Relaxed structures: In2GaSe2S

In In2GaSe2S, one Se atom in 16 (site 2 of 4) was replaced by P or Br. All runs used one cell of 48 atoms, in which the atoms and the lattice relaxed.

In2GaSe2S (P3m1), relaxed in r2SCAN+rVV10:
{"group": "P3m1", "cell": {"a": 3.878, "c": 24.6}, "sites": [["Ga", "1b", "1/3", "2/3", 0.2255], ["Ga", "1c", "2/3", "1/3", 0.6655], ["In", "1a", 0, 0, 0.884], ["In", "1a", 0, 0, 0.9972], ["In", "1b", "1/3", "2/3", 0.332], ["In", "1c", "2/3", "1/3", 0.5593], ["S", "1a", 0, 0, 0.3792], ["S", "1c", "2/3", "1/3", 0.8366], ["Se", "1a", 0, 0, 0.1805], ["Se", "1b", "1/3", "2/3", 0.5048], ["Se", "1b", "1/3", "2/3", 0.7106], ["Se", "1c", "2/3", "1/3", 0.0519]]}

P substituting for Se (site 2 of 4) in In2GaSe2S (P3m1), 1 in 16, spin-polarized, relaxed in r2SCAN+D3(BJ):
{"group": "P3m1", "cell": {"a": 7.783, "c": 24.363}, "sites": [["Ga", "1a", 0, 0, 0.3333], ["Ga", "1b", "1/3", "2/3", 0.7782], ["Ga", "3d", 0.3333, 0.1666, 0.7771], ["Ga", "3d", 0.5, 0, 0.3333], ["In", "1a", 0, 0, 0.4405], ["In", "1b", "1/3", "2/3", 0.6704], ["In", "1c", "2/3", "1/3", 0.0002], ["In", "1c", "2/3", "1/3", 0.1144], ["In", "3d", 0.164, 0.328, 0.9993], ["In", "3d", 0.168, 0.3361, 0.1141], ["In", "3d", 0.3333, 0.1666, 0.6697], ["In", "3d", 0.5, 0.0001, 0.4405], ["P", "1a", 0, 0, 0.9533], ["S", "1a", 0, 0, 0.1604], ["S", "1c", "2/3", "1/3", 0.6226], ["S", "3d", 0.1671, 0.3341, 0.6228], ["S", "3d", 0.5003, 0.0006, 0.1623], ["Se", "1b", "1/3", "2/3", 0.2883], ["Se", "1b", "1/3", "2/3", 0.4951], ["Se", "1c", "2/3", "1/3", 0.8218], ["Se", "3d", 0.0006, 0.5003, 0.9464], ["Se", "3d", 0.1657, 0.3314, 0.8225], ["Se", "3d", 0.3332, 0.1666, 0.2882], ["Se", "3d", 0.3333, 0.1667, 0.4951]]}

P substituting for Se (site 2 of 4) in In2GaSe2S (P3m1), 1 in 16, spin-polarized, relaxed in rVV10 (doubtful):
{"group": "P3m1", "cell": {"a": 7.967, "c": 24.121}, "sites": [["Ga", "1a", 0, 0, 0.3317], ["Ga", "1b", "1/3", "2/3", 0.7792], ["Ga", "3d", 0.3334, 0.1667, 0.7786], ["Ga", "3d", 0.5, 0, 0.3317], ["In", "1a", 0, 0, 0.4421], ["In", "1b", "1/3", "2/3", 0.6683], ["In", "1c", "2/3", "1/3", 0.117], ["In", "1c", "2/3", "1/3", 0.9996], ["In", "3d", 0.1586, 0.3172, 0.9976], ["In", "3d", 0.1672, 0.3344, 0.1155], ["In", "3d", 0.3332, 0.1666, 0.6679], ["In", "3d", 0.5, 0.0001, 0.4422], ["P", "1a", 0, 0, 0.9454], ["S", "1a", 0, 0, 0.1641], ["S", "1c", "2/3", "1/3", 0.62], ["S", "3d", 0.0003, 0.5002, 0.1649], ["S", "3d", 0.1668, 0.3337, 0.62], ["Se", "1b", "1/3", "2/3", 0.2854], ["Se", "1b", "1/3", "2/3", 0.498], ["Se", "1c", "2/3", "1/3", 0.8247], ["Se", "3d", 0.0018, 0.5009, 0.9456], ["Se", "3d", 0.166, 0.332, 0.825], ["Se", "3d", 0.3333, 0.1667, 0.498], ["Se", "3d", 0.3333, 0.1667, 0.2853]]}

Br substituting for Se (site 2 of 4) in In2GaSe2S (P3m1), 1 in 16, spin-polarized, relaxed in r2SCAN+D3(BJ):
{"group": "P3m1", "cell": {"a": 7.753, "c": 24.723}, "sites": [["Br", "1a", 0, 0, 0.9533], ["Ga", "1a", 0, 0, 0.3348], ["Ga", "1b", "1/3", "2/3", 0.7737], ["Ga", "3d", 0.0001, 0.5, 0.3349], ["Ga", "3d", 0.333, 0.1665, 0.7733], ["In", "1a", 0, 0, 0.4404], ["In", "1b", "1/3", "2/3", 0.6677], ["In", "1c", "2/3", "1/3", 0.0026], ["In", "1c", "2/3", "1/3", 0.1153], ["In", "3d", 0.0002, 0.5001, 0.4405], ["In", "3d", 0.1642, 0.3284, 0.1175], ["In", "3d", 0.1888, 0.3776, 0.0065], ["In", "3d", 0.3331, 0.1666, 0.6674], ["S", "1a", 0, 0, 0.1672], ["S", "1c", "2/3", "1/3", 0.6207], ["S", "3d", 0.1669, 0.3337, 0.6206], ["S", "3d", 0.5007, 0.0013, 0.1627], ["Se", "1b", "1/3", "2/3", 0.29], ["Se", "1b", "1/3", "2/3", 0.4947], ["Se", "1c", "2/3", "1/3", 0.8179], ["Se", "3d", 0.1664, 0.3327, 0.8183], ["Se", "3d", 0.3333, 0.1666, 0.4946], ["Se", "3d", 0.3335, 0.1668, 0.2901], ["Se", "3d", 0.5034, 0.0067, 0.9451]]}

Br substituting for Se (site 2 of 4) in In2GaSe2S (P3m1), 1 in 16, spin-polarized, relaxed in rVV10:
{"group": "P3m1", "cell": {"a": 7.957, "c": 24.535}, "sites": [["Br", "1a", 0, 0, 0.9418], ["Ga", "1a", 0, 0, 0.3336], ["Ga", "1b", "1/3", "2/3", 0.7743], ["Ga", "3d", 0.3333, 0.1666, 0.7746], ["Ga", "3d", 0.5001, 0.0001, 0.3335], ["In", "1a", 0, 0, 0.4422], ["In", "1b", "1/3", "2/3", 0.6655], ["In", "1c", "2/3", "1/3", 0.0018], ["In", "1c", "2/3", "1/3", 0.1175], ["In", "3d", 0.1677, 0.3354, 0.1202], ["In", "3d", 0.1756, 0.3513, 0.0045], ["In", "3d", 0.3333, 0.1666, 0.6657], ["In", "3d", 0.5, 0, 0.4421], ["S", "1a", 0, 0, 0.1657], ["S", "1c", "2/3", "1/3", 0.6185], ["S", "3d", 0.1666, 0.3331, 0.6184], ["S", "3d", 0.5017, 0.0035, 0.1663], ["Se", "1b", "1/3", "2/3", 0.2874], ["Se", "1b", "1/3", "2/3", 0.4971], ["Se", "1c", "2/3", "1/3", 0.8205], ["Se", "3d", 0.1668, 0.3337, 0.8203], ["Se", "3d", 0.3332, 0.1666, 0.2874], ["Se", "3d", 0.3335, 0.1667, 0.4971], ["Se", "3d", 0.5004, 0.0008, 0.9454]]}

Br substituting for Se (site 2 of 4) in In2GaSe2S (P3m1), 1 in 16, spin-polarized, relaxed in r2SCAN+rVV10:
{"group": "P3m1", "cell": {"a": 7.748, "c": 24.682}, "sites": [["Br", "1a", 0, 0, 0.9525], ["Ga", "1a", 0, 0, 0.3347], ["Ga", "1b", "1/3", "2/3", 0.7739], ["Ga", "3d", 0.0001, 0.5, 0.3348], ["Ga", "3d", 0.3329, 0.1665, 0.7735], ["In", "1a", 0, 0, 0.4405], ["In", "1b", "1/3", "2/3", 0.6677], ["In", "1c", "2/3", "1/3", 0.0025], ["In", "1c", "2/3", "1/3", 0.1154], ["In", "3d", 0.0002, 0.5001, 0.4406], ["In", "3d", 0.1642, 0.3284, 0.1175], ["In", "3d", 0.1884, 0.3768, 0.0063], ["In", "3d", 0.3331, 0.1666, 0.6674], ["S", "1a", 0, 0, 0.1675], ["S", "1c", "2/3", "1/3", 0.6204], ["S", "3d", 0.1669, 0.3337, 0.6203], ["S", "3d", 0.5006, 0.0013, 0.163], ["Se", "1b", "1/3", "2/3", 0.2896], ["Se", "1b", "1/3", "2/3", 0.4951], ["Se", "1c", "2/3", "1/3", 0.8183], ["Se", "3d", 0.1663, 0.3327, 0.8187], ["Se", "3d", 0.3333, 0.1666, 0.495], ["Se", "3d", 0.3336, 0.1668, 0.2898], ["Se", "3d", 0.5033, 0.0065, 0.9447]]}
